Relaxed structures: AlSb

The crystal structure of AlSb was changed from zinc blende to wurtzite, I-4m2 or Cmcm. The composition was held, and the atoms and the lattice relaxed within each structure's symmetry.

AlSb (P63mc), relaxed in PBEsol+D3(BJ) (GPAW):
{"group": "P6_3mc", "cell": {"a": 4.292, "c": 7.071}, "sites": [["Al", "2b", "1/3", "2/3", 0.0006], ["Sb", "2b", "1/3", "2/3", 0.3745]]}

AlSb (I-4m2), relaxed in r2SCAN (VASP):
{"group": "I-4m2", "cell": {"a": 5.426, "c": 3.16}, "sites": [["Al", "2d", 0, 0.5, 0.75], ["Sb", "2a", 0, 0, 0]]}

AlSb (I-4m2), relaxed in PBE (Quantum ESPRESSO):
{"group": "I-4m2", "cell": {"a": 5.469, "c": 3.151}, "sites": [["Al", "2d", 0, 0.5, 0.75], ["Sb", "2a", 0, 0, 0]]}

AlSb (I-4m2), relaxed in PBEsol+D3(BJ) (GPAW):
{"group": "I-4m2", "cell": {"a": 5.346, "c": 3.032}, "sites": [["Al", "2d", 0, 0.5, 0.75], ["Sb", "2a", 0, 0, 0]]}

AlSb (Cmcm), relaxed in r2SCAN (VASP):
{"group": "Cmcm", "cell": {"a": 5.47, "b": 6.847, "c": 5.331}, "sites": [["Al", "4c", 0, 0.3745, 0.75], ["Sb", "4c", 0, 0.2248, 0.25]]}

AlSb (Cmcm), relaxed in PBE (Quantum ESPRESSO) (doubtful: it relaxed to a cell whose proportions differ from the given one's by over 8%):
{"group": "Cmcm", "cell": {"a": 5.643, "b": 6.527, "c": 5.239}, "sites": [["Al", "4c", 0, 0.3746, 0.75], ["Sb", "4c", 0, 0.1952, 0.25]]}

AlSb (Cmcm), relaxed in PBEsol+D3(BJ) (GPAW) (doubtful: it relaxed to a cell whose proportions differ from the given one's by over 8%):
{"group": "Cmcm", "cell": {"a": 5.538, "b": 6.069, "c": 5.163}, "sites": [["Al", "4c", 0, 0.3666, 0.75], ["Sb", "4c", 0, 0.1769, 0.25]]}
